Relaxed structures from a DFT study of In on Mg's site in MgO (Fm-3m)

They can include metastable forms, forms that only their symmetry keeps from distorting, and reference structures, such as a clean host or a free molecule. Many lattices were held, and may come from another functional.

A supercell with the defect (1 In, 31 Mg and 32 O atoms, charge +1), relaxed in r2SCAN:
64
Lattice="0 8.3859 0 -8.3859 0 0 0 0 8.3859" pbc="T T T"
O -6.247 0 0
Mg -4.193 0 0
O -2.139 0 0
In 0 0 0
Mg -6.252 2.134 0
O -4.193 2.097 0
Mg -2.134 2.134 0
O 0 2.139 0
O -6.289 4.193 0
Mg -4.193 4.193 0
O -2.097 4.193 0
Mg 0 4.193 0
O 0 6.246 0
Mg -6.252 6.251 0
O -4.193 6.289 0
Mg -2.134 6.251 0
Mg -6.251 0 2.134
O -4.193 0 2.097
Mg -2.134 0 2.135
O 0 0 2.139
O -6.297 2.089 2.089
Mg -4.193 2.103 2.103
O -2.089 2.089 2.089
Mg 0 2.134 2.134
Mg -6.283 4.193 2.103
O -4.193 4.193 2.095
Mg -2.103 4.193 2.103
O 0 4.193 2.097
O -6.297 6.296 2.089
Mg -4.193 6.283 2.103
O -2.089 6.297 2.089
Mg 0 6.252 2.134
O -6.289 0 4.193
Mg -4.193 0 4.193
O -2.097 0 4.193
Mg 0 0 4.193
Mg -6.283 2.103 4.193
O -4.193 2.095 4.193
Mg -2.103 2.103 4.193
O 0 2.097 4.193
O -6.291 4.193 4.193
Mg -4.193 4.193 4.193
O -2.095 4.193 4.193
Mg 0 4.193 4.193
Mg -6.283 6.283 4.193
O -4.193 6.291 4.193
Mg -2.103 6.283 4.193
O 0 6.289 4.193
O 0 0 6.247
Mg -6.251 0 6.252
O -4.193 0 6.289
Mg -2.134 0 6.252
O -6.297 2.089 6.297
Mg -4.193 2.103 6.283
O -2.089 2.089 6.296
Mg 0 2.134 6.252
Mg -6.283 4.193 6.283
O -4.193 4.193 6.291
Mg -2.103 4.193 6.283
O 0 4.193 6.289
O -6.297 6.297 6.297
Mg -4.193 6.283 6.283
O -2.089 6.297 6.297
Mg 0 6.252 6.252

A supercell with the defect (1 In, 107 Mg and 108 O atoms, charge +1), relaxed in r2SCAN:
216
Lattice="0 12.5789 0 -12.5789 0 0 0 0 12.5789" pbc="T T T"
O -10.436 0 0
Mg -8.352 0 0
O -6.289 0 0
Mg -4.226 0 0
O -2.143 0 0
In 0 0 0
Mg -10.44 2.139 0
O -8.381 2.098 0
Mg -6.289 2.105 0
O -4.198 2.098 0
Mg -2.139 2.139 0
O 0 2.143 0
O -10.481 4.198 0
Mg -8.376 4.203 0
O -6.289 4.195 0
Mg -4.203 4.203 0
O -2.098 4.198 0
Mg 0 4.227 0
Mg -10.474 6.289 0
O -8.384 6.289 0
Mg -6.289 6.289 0
O -4.195 6.289 0
Mg -2.105 6.289 0
O 0 6.289 0
O -10.481 8.381 0
Mg -8.376 8.376 0
O -6.289 8.384 0
Mg -4.203 8.376 0
O -2.098 8.381 0
Mg 0 8.352 0
Mg -10.44 10.44 0
Mg -2.139 10.44 0
O 0 10.436 0
O -8.381 10.481 0
Mg -6.289 10.474 0
O -4.198 10.481 0
Mg -10.44 0 2.139
O -8.381 0 2.098
Mg -6.289 0 2.105
O -4.198 0 2.098
Mg -2.139 0 2.139
O 0 0 2.143
O -10.49 2.089 2.089
Mg -8.376 2.103 2.102
O -6.289 2.097 2.097
Mg -4.203 2.102 2.102
O -2.089 2.089 2.089
Mg 0 2.139 2.139
Mg -10.476 4.203 2.102
O -8.387 4.192 2.096
Mg -6.289 4.196 2.1
O -4.192 4.192 2.096
Mg -2.102 4.203 2.103
O 0 4.198 2.098
O -10.482 6.29 2.097
Mg -8.383 6.29 2.1
O -6.289 6.289 2.097
Mg -4.196 6.29 2.1
O -2.097 6.289 2.097
Mg 0 6.29 2.105
Mg -10.477 8.376 2.102
O -8.387 8.387 2.096
Mg -6.289 8.383 2.1
O -4.192 8.387 2.096
Mg -2.102 8.376 2.102
O 0 8.381 2.098
Mg 0 10.44 2.139
O -10.49 10.49 2.089
Mg -8.376 10.477 2.102
O -6.289 10.482 2.097
Mg -4.203 10.477 2.102
O -2.089 10.49 2.089
O -10.481 0 4.198
Mg -8.376 0 4.203
O -6.289 0 4.195
Mg -4.203 0 4.203
O -2.098 0 4.198
Mg 0 0 4.227
Mg -10.477 2.103 4.203
O -8.387 2.096 4.192
Mg -6.289 2.1 4.196
O -4.192 2.096 4.192
Mg -2.102 2.102 4.203
O 0 2.098 4.198
O -10.483 4.192 4.192
Mg -8.383 4.196 4.196
O -6.289 4.193 4.193
Mg -4.196 4.196 4.196
O -2.096 4.192 4.192
Mg 0 4.203 4.203
Mg -10.479 6.29 4.196
O -8.386 6.29 4.193
Mg -6.289 6.29 4.195
O -4.193 6.289 4.193
Mg -2.1 6.289 4.196
O 0 6.289 4.195
O -10.483 8.387 4.192
Mg -8.383 8.383 4.195
O -6.289 8.386 4.193
Mg -4.196 8.383 4.195
O -2.096 8.387 4.192
Mg 0 8.376 4.203
Mg -10.477 10.477 4.203
O -8.387 10.483 4.192
Mg -6.289 10.479 4.196
O -4.192 10.483 4.192
Mg -2.102 10.477 4.203
O 0 10.481 4.198
Mg -10.474 0 6.289
O -8.384 0 6.289
Mg -6.289 0 6.289
O -4.195 0 6.289
Mg -2.105 0 6.289
O 0 0 6.289
O -10.482 2.097 6.29
Mg -8.383 2.1 6.29
O -6.289 2.097 6.289
Mg -4.196 2.1 6.29
O -2.097 2.097 6.29
Mg 0 2.105 6.29
Mg -10.479 4.196 6.29
O -8.386 4.193 6.29
Mg -6.289 4.195 6.29
O -4.193 4.193 6.289
Mg -2.1 4.196 6.29
O 0 4.195 6.29
O -10.482 6.289 6.289
Mg -8.384 6.289 6.289
O -6.289 6.289 6.289
Mg -4.195 6.289 6.289
O -2.097 6.289 6.289
Mg 0 6.289 6.289
Mg -10.479 8.383 6.289
O -8.386 8.386 6.289
Mg -6.289 8.384 6.289
O -4.193 8.386 6.289
Mg -2.1 8.383 6.289
O 0 8.384 6.289
O -10.482 10.482 6.289
Mg -8.383 10.479 6.289
O -6.289 10.482 6.289
Mg -4.196 10.479 6.289
O -2.097 10.482 6.289
Mg 0 10.474 6.289
O -10.481 0 8.381
Mg -8.376 0 8.376
O -6.289 0 8.384
Mg -4.203 0 8.376
O -2.098 0 8.381
Mg 0 0 8.352
Mg -10.476 2.102 8.376
O -8.387 2.096 8.387
Mg -6.289 2.1 8.383
O -4.192 2.096 8.387
Mg -2.102 2.102 8.376
O 0 2.098 8.381
O -10.483 4.192 8.387
Mg -8.383 4.196 8.383
O -6.289 4.193 8.386
Mg -4.196 4.195 8.383
O -2.096 4.192 8.387
Mg 0 4.203 8.376
Mg -10.479 6.289 8.383
O -8.386 6.289 8.386
Mg -6.289 6.289 8.384
O -4.193 6.289 8.386
Mg -2.1 6.289 8.383
O 0 6.289 8.384
O -10.483 8.387 8.387
Mg -8.383 8.383 8.383
O -6.289 8.386 8.386
Mg -4.196 8.383 8.383
O -2.096 8.387 8.387
Mg 0 8.376 8.376
Mg -10.477 10.476 8.376
O -8.387 10.483 8.387
Mg -6.289 10.479 8.383
O -4.192 10.483 8.387
Mg -2.102 10.476 8.376
O 0 10.481 8.381
Mg -10.44 0 10.44
Mg -2.139 0 10.44
O 0 0 10.436
Mg 0 2.139 10.44
Mg 0 10.44 10.44
O -8.381 0 10.481
Mg -6.289 0 10.474
O -4.198 0 10.481
O -10.49 2.089 10.49
Mg -8.376 2.102 10.477
O -6.289 2.097 10.482
Mg -4.203 2.102 10.477
O -2.089 2.089 10.489
Mg -10.476 4.203 10.477
O -8.387 4.192 10.483
Mg -6.289 4.196 10.479
O -4.192 4.192 10.483
Mg -2.102 4.203 10.477
O 0 4.198 10.481
O -10.482 6.289 10.482
Mg -8.383 6.289 10.479
O -6.289 6.289 10.482
Mg -4.196 6.289 10.479
O -2.097 6.289 10.482
Mg 0 6.289 10.474
Mg -10.477 8.376 10.476
O -8.387 8.387 10.483
Mg -6.289 8.383 10.479
O -4.192 8.387 10.483
Mg -2.102 8.376 10.476
O 0 8.381 10.481
O -10.49 10.489 10.489
Mg -8.376 10.477 10.476
O -6.289 10.482 10.482
Mg -4.203 10.476 10.476
O -2.089 10.489 10.489

A supercell with the defect (1 In, 31 Mg and 32 O atoms, charge +1), relaxed in HSE06 with r2SCAN's correction to the forces for the k-mesh:
64
Lattice="0 8.3936 0 -8.3936 0 0 0 0 8.3936" pbc="T T T"
O -6.258 0 0
Mg -4.197 0 0
O -2.136 0 0
In 0 0 0
Mg -6.257 2.137 0
O -4.197 2.099 0
Mg -2.137 2.137 0
O 0 2.136 0
O -6.295 4.197 0
Mg -4.197 4.197 0
O -2.099 4.197 0
Mg 0 4.197 0
Mg -6.257 6.257 0
O -4.197 6.295 0
Mg -2.137 6.257 0
O 0 6.258 0
Mg -6.257 0 2.137
O -4.197 0 2.099
Mg -2.137 0 2.137
O 0 0 2.136
O -6.302 2.092 2.092
Mg -4.197 2.105 2.105
O -2.092 2.092 2.092
Mg 0 2.137 2.137
Mg -6.289 4.197 2.105
O -4.197 4.197 2.097
Mg -2.105 4.197 2.105
O 0 4.197 2.099
O -6.302 6.302 2.092
Mg -4.197 6.289 2.105
O -2.092 6.302 2.092
Mg 0 6.257 2.137
O -6.295 0 4.197
Mg -4.197 0 4.197
O -2.099 0 4.197
Mg 0 0 4.197
Mg -6.289 2.105 4.197
O -4.197 2.097 4.197
Mg -2.105 2.105 4.197
O 0 2.099 4.197
O -6.297 4.197 4.197
Mg -4.197 4.197 4.197
O -2.097 4.197 4.197
Mg 0 4.197 4.197
Mg -6.289 6.289 4.197
O -4.197 6.297 4.197
Mg -2.105 6.289 4.197
O 0 6.295 4.197
Mg -6.257 0 6.257
O -4.197 0 6.295
Mg -2.137 0 6.257
O 0 0 6.258
O -6.302 2.092 6.302
Mg -4.197 2.105 6.289
O -2.092 2.092 6.302
Mg 0 2.137 6.257
Mg -6.289 4.197 6.289
O -4.197 4.197 6.297
Mg -2.105 4.197 6.289
O 0 4.197 6.295
O -6.302 6.302 6.302
Mg -4.197 6.289 6.289
O -2.092 6.302 6.302
Mg 0 6.257 6.257

A supercell with the defect (1 In, 31 Mg and 32 O atoms, charge +1), relaxed in PBEsol with r2SCAN's correction to the forces for the k-mesh:
64
Lattice="0 8.4158 0 -8.4158 0 0 0 0 8.4158" pbc="T T T"
O -6.271 0 0
Mg -4.208 0 0
O -2.145 0 0
In 0 0 0
Mg -6.275 2.141 0
O -4.208 2.104 0
Mg -2.141 2.141 0
O 0 2.145 0
O -6.312 4.208 0
Mg -4.208 4.208 0
O -2.104 4.208 0
Mg 0 4.208 0
Mg -6.275 6.275 0
O -4.208 6.312 0
Mg -2.141 6.275 0
O 0 6.271 0
Mg -6.275 0 2.141
O -4.208 0 2.104
Mg -2.141 0 2.141
O 0 0 2.145
O -6.319 2.097 2.097
Mg -4.208 2.11 2.11
O -2.097 2.097 2.097
Mg 0 2.141 2.141
Mg -6.306 4.208 2.11
O -4.208 4.208 2.102
Mg -2.11 4.208 2.11
O 0 4.208 2.104
O -6.319 6.319 2.097
Mg -4.208 6.306 2.11
O -2.097 6.319 2.097
Mg 0 6.275 2.141
O -6.312 0 4.208
Mg -4.208 0 4.208
O -2.104 0 4.208
Mg 0 0 4.208
Mg -6.306 2.11 4.208
O -4.208 2.102 4.208
Mg -2.11 2.11 4.208
O 0 2.104 4.208
O -6.314 4.208 4.208
Mg -4.208 4.208 4.208
O -2.102 4.208 4.208
Mg 0 4.208 4.208
Mg -6.306 6.306 4.208
O -4.208 6.314 4.208
Mg -2.11 6.306 4.208
O 0 6.312 4.208
Mg -6.275 0 6.275
O -4.208 0 6.312
Mg -2.141 0 6.275
O 0 0 6.271
O -6.319 2.097 6.319
Mg -4.208 2.11 6.306
O -2.097 2.097 6.319
Mg 0 2.141 6.275
Mg -6.306 4.208 6.306
O -4.208 4.208 6.314
Mg -2.11 4.208 6.306
O 0 4.208 6.312
O -6.319 6.319 6.319
Mg -4.208 6.306 6.306
O -2.097 6.319 6.319
Mg 0 6.275 6.275
